Relaxed structures: Hf2SnS5Se

In Hf2SnS5Se, every Hf atom was replaced by Ti or Zr. Each began in the structure of Hf2SnS5Se, and the atoms and the lattice relaxed within its symmetry.

Hf2SnS5Se (P3m1), relaxed in r2SCAN+D3(BJ):
{"group": "P3m1", "cell": {"a": 3.659, "c": 17.864}, "sites": [["Hf", "1a", 0, 0, 0.3333], ["Hf", "1a", 0, 0, 0.6597], ["S", "1b", "1/3", "2/3", 0.0848], ["S", "1b", "1/3", "2/3", 0.4129], ["S", "1c", "2/3", "1/3", 0.2537], ["S", "1c", "2/3", "1/3", 0.5813], ["S", "1c", "2/3", "1/3", 0.9211], ["Se", "1b", "1/3", "2/3", 0.7502], ["Sn", "1a", 0, 0, 0.003]]}

Hf2SnS5Se (P3m1), relaxed in rVV10:
{"group": "P3m1", "cell": {"a": 3.712, "c": 17.739}, "sites": [["Hf", "1a", 0, 0, 0.3332], ["Hf", "1a", 0, 0, 0.6593], ["S", "1b", "1/3", "2/3", 0.0875], ["S", "1b", "1/3", "2/3", 0.4141], ["S", "1c", "2/3", "1/3", 0.2523], ["S", "1c", "2/3", "1/3", 0.5801], ["S", "1c", "2/3", "1/3", 0.9184], ["Se", "1b", "1/3", "2/3", 0.7523], ["Sn", "1a", 0, 0, 0.003]]}

Ti2SnS5Se (P3m1), relaxed in r2SCAN+D3(BJ):
{"group": "P3m1", "cell": {"a": 3.52, "c": 17.583}, "sites": [["S", "1b", "1/3", "2/3", 0.0902], ["S", "1b", "1/3", "2/3", 0.4143], ["S", "1c", "2/3", "1/3", 0.2598], ["S", "1c", "2/3", "1/3", 0.5792], ["S", "1c", "2/3", "1/3", 0.9184], ["Se", "1b", "1/3", "2/3", 0.7431], ["Sn", "1a", 0, 0, 0.0044], ["Ti", "1a", 0, 0, 0.337], ["Ti", "1a", 0, 0, 0.6536]]}

Zr2SnS5Se (P3m1), relaxed in rVV10:
{"group": "P3m1", "cell": {"a": 3.735, "c": 17.665}, "sites": [["S", "1b", "1/3", "2/3", 0.0873], ["S", "1b", "1/3", "2/3", 0.4146], ["S", "1c", "2/3", "1/3", 0.251], ["S", "1c", "2/3", "1/3", 0.5796], ["S", "1c", "2/3", "1/3", 0.9184], ["Se", "1b", "1/3", "2/3", 0.7538], ["Sn", "1a", 0, 0, 0.0029], ["Zr", "1a", 0, 0, 0.3328], ["Zr", "1a", 0, 0, 0.6596]]}

Ti2SnS5Se (P3m1), held on the lattice of Hf2SnS5Se, relaxed in r2SCAN+D3(BJ):
{"group": "P3m1", "cell": {"a": 3.66, "c": 17.859}, "sites": [["S", "1b", "1/3", "2/3", 0.0863], ["S", "1b", "1/3", "2/3", 0.4103], ["S", "1c", "2/3", "1/3", 0.2645], ["S", "1c", "2/3", "1/3", 0.5835], ["S", "1c", "2/3", "1/3", 0.922], ["Se", "1b", "1/3", "2/3", 0.7388], ["Sn", "1a", 0, 0, 0.0042], ["Ti", "1a", 0, 0, 0.3373], ["Ti", "1a", 0, 0, 0.6532]]}

Ti2SnS5Se (P3m1), held on the lattice of Hf2SnS5Se, relaxed in rVV10:
{"group": "P3m1", "cell": {"a": 3.712, "c": 17.733}, "sites": [["S", "1b", "1/3", "2/3", 0.0889], ["S", "1b", "1/3", "2/3", 0.4105], ["S", "1c", "2/3", "1/3", 0.2623], ["S", "1c", "2/3", "1/3", 0.5836], ["S", "1c", "2/3", "1/3", 0.9189], ["Se", "1b", "1/3", "2/3", 0.7421], ["Sn", "1a", 0, 0, 0.004], ["Ti", "1a", 0, 0, 0.3363], ["Ti", "1a", 0, 0, 0.6535]]}
